Relaxed structures: BiGaO3

In BiGaO3, one Bi atom in 8 was replaced by Zn, As or Hf. All runs used one cell of 40 atoms, in which the atoms and the lattice relaxed.

BiGaO3 (Pcca), relaxed in r2SCAN:
{"group": "Pcca", "cell": {"a": 5.432, "b": 5.141, "c": 9.969}, "sites": [["Bi", "4d", 0.25, 0, 0.1106], ["Ga", "4e", 0.25, 0.5, 0.3573], ["O", "4c", 0, 0.3624, 0.25], ["O", "8f", 0.0973, 0.2311, 0.9479]]}

BiGaO3 (Pcca), relaxed in r2SCAN+rVV10:
{"group": "Pcca", "cell": {"a": 5.406, "b": 5.138, "c": 9.858}, "sites": [["Bi", "4d", 0.25, 0, 0.1133], ["Ga", "4e", 0.25, 0.5, 0.3589], ["O", "4c", 0, 0.362, 0.25], ["O", "8f", 0.0955, 0.2308, 0.9487]]}

Zn substituting for Bi in BiGaO3 (Pcca), 1 in 8, spin-polarized, relaxed in r2SCAN:
40
Lattice="-5.3762 5.0948 0.078 5.4138 5.1324 0.0526 0.0055 -5.2391 -9.981" pbc="T T T"
O 0.523 -4.073 -9.393
O 2.246 -1.35 -9.446
O -3.087 -1.337 -9.259
O 0.549 0.925 -9.3
Zn -1.173 -0.453 -9.083
Bi 4.103 -0.183 -8.831
Ga 1.22 -2.587 -8.548
Ga 1.295 2.427 -8.52
O -0.289 -1.742 -7.739
O -0.116 3.158 -7.503
O 2.577 1.72 -7.336
O -2.963 1.872 -7.191
Ga 3.971 2.568 -6.435
Ga -1.423 2.482 -6.343
Bi 1.327 0.012 -6.121
Bi 1.436 5.139 -6.026
O -0.531 1.151 -5.451
O -2.114 3.963 -5.472
O -0.448 6.354 -5.467
O 3.243 3.918 -5.423
O 2.186 1.183 -4.528
O 0.538 -1.211 -4.439
O -3.195 1.134 -4.399
O 0.561 3.938 -4.344
Bi -1.307 5.111 -3.856
Bi -1.296 -0.083 -3.811
Ga -3.992 2.521 -3.485
Ga 1.392 2.515 -3.533
O 0.051 1.677 -2.543
O -2.601 3.259 -2.487
O 2.748 3.158 -2.405
O 0.125 6.922 -2.272
Ga -1.247 2.466 -1.482
Ga -1.293 7.588 -1.177
Bi 1.339 5.149 -1.014
Bi -3.817 5.104 -0.881
O -0.362 3.823 -0.638
O 3.27 6.266 -0.514
O -0.411 8.975 -0.33
O -2.057 6.211 -0.248

Zn substituting for Bi in BiGaO3 (Pcca), 1 in 8, spin-polarized, relaxed in PBEsol:
40
Lattice="-5.3277 5.1068 0.111 5.3624 5.1431 -0.0131 0.0974 -5.2201 -9.9066" pbc="T T T"
O 2.408 -1.476 -9.515
O 0.651 -4.216 -9.19
O -2.902 -1.399 -9.239
O 0.67 0.817 -9.156
Zn -1.056 -0.447 -9.023
Bi 4.112 -0.191 -8.757
Ga 1.184 -2.541 -8.609
Ga 1.256 2.486 -8.563
O -0.178 -1.655 -7.582
O 2.605 1.754 -7.369
O -0.008 3.244 -7.367
O -2.891 1.909 -7.18
Ga 3.952 2.634 -6.431
Ga -1.394 2.55 -6.284
Bi 1.344 0.099 -6.154
Bi 1.451 5.258 -6.072
O 3.227 4.028 -5.474
O -2.067 4.084 -5.486
O -0.464 1.235 -5.397
O -0.38 6.47 -5.399
O 2.243 1.311 -4.556
O 0.604 -1.084 -4.403
O -3.071 1.26 -4.369
O 0.601 4.08 -4.314
Bi -1.247 -0.001 -3.766
Bi -1.254 5.234 -3.811
Ga 1.375 2.593 -3.561
Ga -3.961 2.585 -3.441
O 0.025 1.735 -2.586
O -2.605 3.336 -2.35
O 2.702 3.286 -2.401
O 0.035 6.993 -2.403
Ga -1.26 2.44 -1.409
Ga -1.315 7.609 -1.19
Bi 1.331 5.051 -1.067
Bi -3.831 5.025 -0.875
O 3.329 6.068 -0.707
O -1.962 6.052 -0.462
O -0.214 3.531 -0.377
O -0.287 8.757 -0.145

As substituting for Bi in BiGaO3 (Pcca), 1 in 8, relaxed in r2SCAN:
40
Lattice="-5.4213 5.1244 0 5.3907 5.092 0 0.0153 -5.1082 -9.9514" pbc="T T T"
O -3.17 -1.134 -9.46
O 0.467 1.142 -9.46
O 0.508 -3.897 -9.43
O 2.211 -1.219 -9.43
As -1.352 0.004 -9.172
Bi 4.055 -0.012 -8.779
Ga 1.344 2.55 -8.579
Ga 1.359 -2.558 -8.477
O 2.709 1.85 -7.514
O -0.022 3.25 -7.514
O 0.052 -1.812 -7.407
O -2.755 1.821 -7.407
Ga -1.362 2.526 -6.424
Ga 4.05 2.574 -6.424
Bi 1.3 -0.014 -6.114
Bi 1.388 5.114 -6.114
O -0.521 1.198 -5.456
O -2.194 3.926 -5.532
O 3.208 3.902 -5.456
O -0.539 6.299 -5.532
O 0.51 -1.186 -4.453
O -3.213 1.194 -4.453
O 2.153 1.164 -4.453
O 0.535 3.936 -4.453
Bi -1.352 0.004 -3.859
Bi -1.367 5.112 -3.926
Ga -4.062 2.566 -3.573
Ga 1.344 2.55 -3.556
O -2.754 3.293 -2.456
O 0.021 6.931 -2.456
O -0.025 1.925 -2.427
O 2.712 3.175 -2.427
Ga -1.415 2.582 -1.394
Ga -1.319 7.642 -1.394
Bi -4.111 5.131 -1.096
Bi 1.377 5.093 -1.096
O 3.18 6.273 -0.494
O -0.523 9.044 -0.494
O -0.626 3.995 -0.442
O -2.108 6.23 -0.442

As substituting for Bi in BiGaO3 (Pcca), 1 in 8, relaxed in PBEsol:
40
Lattice="-5.4105 5.1312 0 5.381 5.1 0 0.0147 -5.1156 -9.8811" pbc="T T T"
O 0.492 -3.9 -9.365
O 2.22 -1.223 -9.365
O -3.141 -1.131 -9.378
O 0.443 1.139 -9.378
As -1.349 0.004 -9.082
Bi 4.047 -0.012 -8.698
Ga 1.342 2.554 -8.526
Ga 1.356 -2.562 -8.422
O 2.7 1.823 -7.451
O -0.016 3.285 -7.451
O 0.042 -1.777 -7.368
O -2.74 1.784 -7.368
Ga -1.363 2.528 -6.368
Ga 4.046 2.58 -6.368
Bi 1.296 -0.007 -6.095
Bi 1.387 5.114 -6.095
O -2.21 3.933 -5.501
O -0.517 6.306 -5.501
O -0.502 1.207 -5.408
O 3.186 3.901 -5.408
O 0.495 -1.187 -4.423
O -3.193 1.195 -4.423
O 2.163 1.165 -4.42
O 0.52 3.943 -4.42
Bi -1.364 5.119 -3.883
Bi -1.349 0.004 -3.805
Ga -4.054 2.569 -3.558
Ga 1.342 2.554 -3.542
O -0.024 1.889 -2.412
O 2.707 3.219 -2.412
O -2.744 3.333 -2.448
O 0.016 6.906 -2.448
Ga -1.411 2.587 -1.378
Ga -1.316 7.652 -1.378
Bi -4.096 5.141 -1.108
Bi 1.369 5.098 -1.108
O 3.158 6.292 -0.486
O -0.504 9.047 -0.486
O -0.606 4.001 -0.444
O -2.121 6.238 -0.444

Hf substituting for Bi in BiGaO3 (Pcca), 1 in 8, spin-polarized, relaxed in r2SCAN:
40
Lattice="-5.4727 5.0364 0 5.4679 5.0292 0 0.0024 -5.0328 -9.9831" pbc="T T T"
O 0.521 -3.813 -9.425
O 2.217 -1.221 -9.425
O -3.172 -1.076 -9.311
O 0.437 1.077 -9.311
Hf -1.368 0.001 -8.994
Bi 4.103 -0.003 -8.847
Ga 1.366 2.516 -8.556
Ga 1.369 -2.517 -8.392
O -0.541 -1.433 -7.713
O -2.194 1.435 -7.713
O 2.637 1.728 -7.449
O 0.095 3.303 -7.449
Ga -1.243 2.458 -6.458
Ga 3.976 2.573 -6.458
Bi 1.352 -0.055 -6.121
Bi 1.381 5.086 -6.121
O -2.18 3.811 -5.612
O -0.56 6.256 -5.612
O -0.438 1.192 -5.402
O 3.171 3.839 -5.402
O 0.512 -1.191 -4.458
O 2.211 1.139 -4.509
O -3.247 1.193 -4.458
O 0.522 3.892 -4.509
Bi -1.37 5.034 -3.97
Bi -1.368 0.001 -3.859
Ga 1.366 2.516 -3.621
Ga -4.104 2.519 -3.522
O 0.05 1.804 -2.472
O -2.725 3.226 -2.48
O 2.683 3.227 -2.472
O -0.015 6.842 -2.48
Ga -1.347 2.505 -1.442
Ga -1.392 7.562 -1.442
Bi 1.351 4.98 -1.059
Bi -4.091 5.088 -1.059
O -0.555 3.905 -0.57
O -2.185 6.162 -0.57
O 3.245 6.23 -0.469
O -0.517 8.867 -0.469

Hf substituting for Bi in BiGaO3 (Pcca), 1 in 8, spin-polarized, relaxed in PBEsol:
40
Lattice="-5.4536 5.0435 0 5.4534 5.0411 0 0.0001 -5.0423 -9.916" pbc="T T T"
O 0.499 -3.817 -9.36
O 2.228 -1.226 -9.36
O -3.15 -1.073 -9.235
O 0.424 1.074 -9.235
Hf -1.363 0 -8.933
Bi 4.09 -0.001 -8.757
Ga 1.363 2.521 -8.511
Ga 1.363 -2.521 -8.332
O -0.503 -1.433 -7.653
O -2.224 1.434 -7.653
O 2.643 1.713 -7.408
O 0.084 3.329 -7.408
Ga -1.251 2.464 -6.405
Ga 3.978 2.578 -6.405
Bi 1.349 -0.055 -6.107
Bi 1.377 5.097 -6.107
O -2.187 3.824 -5.572
O -0.54 6.262 -5.572
O -0.417 1.204 -5.363
O 3.144 3.837 -5.363
O 2.216 1.137 -4.473
O 0.511 3.905 -4.473
O 0.49 -1.199 -4.441
O -3.216 1.2 -4.441
Bi -1.363 5.043 -3.911
Bi -1.363 0 -3.82
Ga 1.363 2.521 -3.611
Ga -4.09 2.522 -3.514
O 0.054 1.774 -2.45
O -2.719 3.263 -2.465
O 2.672 3.268 -2.45
O -0.008 6.822 -2.465
Ga -1.345 2.506 -1.427
Ga -1.382 7.58 -1.427
Bi 1.359 4.99 -1.073
Bi -4.086 5.095 -1.073
O -0.551 3.914 -0.567
O -2.176 6.171 -0.567
O 3.216 6.245 -0.467
O -0.489 8.881 -0.467

Hf substituting for Bi in BiGaO3 (Pcca), 1 in 8, spin-polarized, relaxed in r2SCAN+rVV10:
40
Lattice="-5.4461 5.0338 0 5.4434 5.0287 0 0.0014 -5.0313 -9.8789" pbc="T T T"
O 0.508 -3.808 -9.331
O 2.215 -1.224 -9.331
O -3.156 -1.072 -9.217
O 0.433 1.074 -9.217
Hf -1.361 0.001 -8.898
Bi 4.084 -0.002 -8.723
Ga 1.36 2.515 -8.483
Ga 1.362 -2.516 -8.299
O -0.526 -1.437 -7.629
O -2.196 1.439 -7.629
O 2.63 1.73 -7.372
O 0.091 3.3 -7.372
Ga -1.244 2.46 -6.374
Ga 3.965 2.57 -6.374
Bi 1.349 -0.054 -6.083
Bi 1.372 5.084 -6.083
O -2.178 3.815 -5.541
O -0.547 6.249 -5.541
O -0.425 1.194 -5.338
O 3.146 3.836 -5.338
O 2.208 1.132 -4.462
O 0.513 3.898 -4.462
O 0.496 -1.193 -4.429
O -3.218 1.194 -4.429
Bi -1.363 5.032 -3.892
Bi -1.361 0.001 -3.801
Ga 1.36 2.515 -3.6
Ga -4.084 2.518 -3.505
O -2.714 3.225 -2.455
O -0.011 6.839 -2.455
O 0.052 1.798 -2.445
O 2.669 3.232 -2.445
Ga -1.342 2.5 -1.416
Ga -1.384 7.564 -1.416
Bi 1.356 4.978 -1.074
Bi -4.081 5.086 -1.074
O -0.545 3.908 -0.573
O -2.18 6.156 -0.573
O 3.222 6.23 -0.45
O -0.503 8.863 -0.45
